Monoclinic MnFeNi from first principles

The starting structure is that of Fe (Fm-3m), with 1/3 of the Fe replaced by Mn and 1/3 of the Fe replaced by Ni in one ordered arrangement.

PBE: plane-wave DFT (VASP), gave the structure
SevenNet-0: machine-learned potential, relaxed for itself

Computing times, on virtual CPUs of a shared server
Method | k-points | One run
PBE (VASP) | 16×9×7 | 3.8 min on 12 CPUs
SevenNet-0 | n/a | under 1 s on 1 CPU
One run is the wall time to compute the 6-atom cell from scratch, at fixed geometry with those k-points, plus any analysis of its bands, orbitals and charges, which differs between methods.

The relaxed crystal lies within 0.1 Å of the higher symmetry P3m1. In a test of crystals so near a higher symmetry, about one in twenty had stopped over 1 meV per atom short of its minimum. The density of states is a broadened average over interpolated bands, and can be 20% or more from the value at the Fermi level itself. The formation energy's elemental references include antiferromagnetic fcc Mn. Bulk MnFeNi was computed with one antiparallel order, which can lower its symmetry. At its relaxed geometry under PBE, the parallel order ends about 35 meV per magnetic atom higher, and no other order was tried. The k-mesh alone can make changes of about 3% in the density of states, so its trend here is hardly resolved.

The crystal is monoclinic (Cm). Its 6-atom cell in fractional coordinates:
a, b, c = 2.501, 4.331, 6.097 Å; α, β, γ = 89.19°, 90°, 90°
Mn 0.5 0.1615 0.3273
Mn 0 0.6615 0.3273
Fe 0 0.0055 0.0057
Fe 0.5 0.5055 0.0057
Ni 0 0.3331 0.667
Ni 0.5 0.8331 0.667

Property | Method and value
Formation energy (eV/atom) | PBE gives 0.038, SevenNet-0 gives 0.002
Volume per atom (Å³) | PBE gives 11.01, SevenNet-0 gives 10.65
Bulk modulus (GPa) | SevenNet-0 gives 292
Density of states within 0.4 eV of E_F (states/eV per atom) | PBE gives 1.35

It has no band gap in PBE, and the states at the Fermi level are mainly Ni d, Fe d and Mn d. The force field MEAM disagrees on the bulk modulus, giving 164 GPa.

At 0 K, SevenNet-0 finds no imaginary vibration in a supercell of 48 atoms. In PBE it is unstable against its elements.